Relaxed structures: TaCu

In TaCu, every Cu atom was replaced by Co, Ru or Ir. Each began in the structure of TaCu, and the atoms and the lattice relaxed within its symmetry.

TaCu (Cmcm), relaxed in r2SCAN (our DFT code):
{"group": "Cmcm", "cell": {"a": 2.661, "b": 10.534, "c": 4.221}, "sites": [["Cu", "4c", 0, 0.4374, 0.75], ["Ta", "4c", 0, 0.1699, 0.75]]}

TaCu (Cmcm), relaxed in OFR2 (VASP):
{"group": "Cmcm", "cell": {"a": 2.651, "b": 10.49, "c": 4.208}, "sites": [["Cu", "4c", 0, 0.4374, 0.75], ["Ta", "4c", 0, 0.17, 0.75]]}

TaCu (Cmcm), relaxed in HSE03 (our DFT code):
{"group": "Cmcm", "cell": {"a": 2.674, "b": 10.691, "c": 4.21}, "sites": [["Cu", "4c", 0, 0.438, 0.75], ["Ta", "4c", 0, 0.1719, 0.75]]}

TaCu (Cmcm), relaxed in HSE06 (our DFT code):
{"group": "Cmcm", "cell": {"a": 2.671, "b": 10.69, "c": 4.209}, "sites": [["Cu", "4c", 0, 0.4381, 0.75], ["Ta", "4c", 0, 0.172, 0.75]]}

TaCo (Cmcm), relaxed in r2SCAN (our DFT code):
{"group": "Cmcm", "cell": {"a": 3.014, "b": 9.484, "c": 3.938}, "sites": [["Co", "4c", 0, 0.4109, 0.75], ["Ta", "4c", 0, 0.1415, 0.75]]}

TaCo (Cmcm), relaxed in PBEsol (our DFT code):
{"group": "Cmcm", "cell": {"a": 3.019, "b": 9.419, "c": 3.913}, "sites": [["Co", "4c", 0, 0.4111, 0.75], ["Ta", "4c", 0, 0.1417, 0.75]]}

TaCo (Cmcm), relaxed in OFR2 (VASP):
{"group": "Cmcm", "cell": {"a": 3.018, "b": 9.431, "c": 3.915}, "sites": [["Co", "4c", 0, 0.4111, 0.75], ["Ta", "4c", 0, 0.1415, 0.75]]}

TaCo (Cmcm), relaxed in HSE06 (our DFT code):
{"group": "Cmcm", "cell": {"a": 2.966, "b": 9.495, "c": 3.966}, "sites": [["Co", "4c", 0, 0.4111, 0.75], ["Ta", "4c", 0, 0.1416, 0.75]]}

TaRu (Cmcm), relaxed in r2SCAN (our DFT code):
{"group": "Cmcm", "cell": {"a": 3.035, "b": 9.758, "c": 4.346}, "sites": [["Ru", "4c", 0, 0.4069, 0.75], ["Ta", "4c", 0, 0.1486, 0.75]]}

TaRu (Cmcm), relaxed in PBEsol (our DFT code):
{"group": "Cmcm", "cell": {"a": 3.009, "b": 9.719, "c": 4.332}, "sites": [["Ru", "4c", 0, 0.4079, 0.75], ["Ta", "4c", 0, 0.1491, 0.75]]}

TaRu (Cmcm), relaxed in OFR2 (VASP):
{"group": "Cmcm", "cell": {"a": 3.021, "b": 9.744, "c": 4.334}, "sites": [["Ru", "4c", 0, 0.4076, 0.75], ["Ta", "4c", 0, 0.149, 0.75]]}

TaRu (Cmcm), relaxed in HSE06 (our DFT code):
{"group": "Cmcm", "cell": {"a": 3.036, "b": 9.733, "c": 4.321}, "sites": [["Ru", "4c", 0, 0.4064, 0.75], ["Ta", "4c", 0, 0.1477, 0.75]]}

TaIr (Cmcm), relaxed in PBEsol (our DFT code):
{"group": "Cmcm", "cell": {"a": 2.914, "b": 10.05, "c": 4.403}, "sites": [["Ir", "4c", 0, 0.4096, 0.75], ["Ta", "4c", 0, 0.1506, 0.75]]}

TaIr (Cmcm), relaxed in OFR2 (VASP):
{"group": "Cmcm", "cell": {"a": 2.936, "b": 10.063, "c": 4.396}, "sites": [["Ir", "4c", 0, 0.4084, 0.75], ["Ta", "4c", 0, 0.1494, 0.75]]}

TaIr (Cmcm), relaxed in HSE03 (our DFT code):
{"group": "Cmcm", "cell": {"a": 2.971, "b": 10.089, "c": 4.363}, "sites": [["Ir", "4c", 0, 0.4082, 0.75], ["Ta", "4c", 0, 0.1481, 0.75]]}

TaIr (Cmcm), relaxed in HSE06 (our DFT code):
{"group": "Cmcm", "cell": {"a": 3.0, "b": 10.077, "c": 4.335}, "sites": [["Ir", "4c", 0, 0.4076, 0.75], ["Ta", "4c", 0, 0.1476, 0.75]]}

TaRu (Cmcm), held on the lattice of TaCu, relaxed in r2SCAN (our DFT code):
{"group": "Cmcm", "cell": {"a": 2.66, "b": 10.535, "c": 4.222}, "sites": [["Ru", "4c", 0, 0.4163, 0.75], ["Ta", "4c", 0, 0.1622, 0.75]]}

TaRu (Cmcm), held on the lattice of TaCu, relaxed in PBEsol (our DFT code):
{"group": "Cmcm", "cell": {"a": 2.649, "b": 10.452, "c": 4.204}, "sites": [["Ru", "4c", 0, 0.4204, 0.75], ["Ta", "4c", 0, 0.1645, 0.75]]}

TaRu (Cmcm), held on the lattice of TaCu, relaxed in OFR2 (VASP):
{"group": "Cmcm", "cell": {"a": 2.651, "b": 10.491, "c": 4.208}, "sites": [["Ru", "4c", 0, 0.4192, 0.75], ["Ta", "4c", 0, 0.164, 0.75]]}

TaRu (Cmcm), held on the lattice of TaCu, relaxed in HSE06 (our DFT code):
{"group": "Cmcm", "cell": {"a": 2.671, "b": 10.688, "c": 4.209}, "sites": [["Ru", "4c", 0, 0.4129, 0.75], ["Ta", "4c", 0, 0.1601, 0.75]]}
